Computed properties of Nb2PdC (R-3m)

Nb2PdC was built from Nb2AuC (R-3m) by replacing Au by Pd.

Method
r2SCAN: meta-GGA DFT (our DFT code), gave the structure
HSE06: hybrid DFT (our DFT code), relaxed for itself
PBEsol: plane-wave DFT (our DFT code), relaxed for itself
RPA@r2SCAN: random-phase approximation (VASP), at the r2SCAN geometry

Computing times, on virtual CPUs of a shared AMD EPYC server
Method | k-points | One run
r2SCAN (our DFT code) | 12×12×12 | 49 s on 1 CPU
PBEsol (our DFT code) | 12×12×12 | 31 s on 1 CPU
LAK (VASP) | 12×12×12 | not given
HSE06 (our DFT code) | 10×10×10 | 35 s on 6 CPUs
RPA@r2SCAN (VASP) | n/a | not given
One run is the wall time to compute the 4-atom cell from scratch, at fixed geometry with those k-points, plus any analysis of its bands, orbitals and charges, which differs between methods. The RPA's time for a cell covers about twenty starts of its program, on the primitive cell and several k-meshes, which count as one run.

The formation energy's elemental references include diamond-cubic C. The RPA's numerical error is about 5 meV per atom in a crystal with a clear gap and 15 in one without, or at times three times that, so it doesn't resolve smaller differences. HSE06 tends to make a metal's bands too wide and its moments too large, so a GGA is often nearer to measurement. The density of states is a broadened average over interpolated bands, and can be 20% or more from the value at the Fermi level itself.

Structure
The crystal is trigonal (R-3m). Its primitive cell in JSON:
{"lattice_angstrom": [[0.0, 1.5503, -2.6852], [0.0, -3.1006, 0.0], [-6.9024, 0.0, 1.7901]], "species": ["C", "Nb", "Nb", "Pd"], "fractional": [[0.0, 0.5, 0.5], [0.4513, 0.2256, 0.6769], [0.5487, 0.7744, 0.3231], [0.0, 0.0, 0.0]]}

Properties
Property | r2SCAN | HSE06 | PBEsol | RPA@r2SCAN
Formation energy (eV/atom) | −0.491 | −0.560 | −0.475 | −0.479
Volume per atom (Å³) | 14.37 | 14.20 | 14.05 | n/a
Bulk modulus (GPa) | n/a | 213 | 218 | n/a
Density of states at E_F (states/eV per atom) | 0.66 | 0.56 | 0.66 | n/a
Shear modulus (GPa) | n/a | n/a | 79 | n/a
Debye temperature from elasticity (K) | n/a | n/a | 410 | n/a

It has no band gap in r2SCAN, and the states at the Fermi level are mainly Nb d. It has none in HSE06 either. The machine-learned potential SevenNet-0 disagrees on the shear modulus, giving 51 GPa.

Stability
At 0 K, r2SCAN finds no imaginary vibration at the zone centre.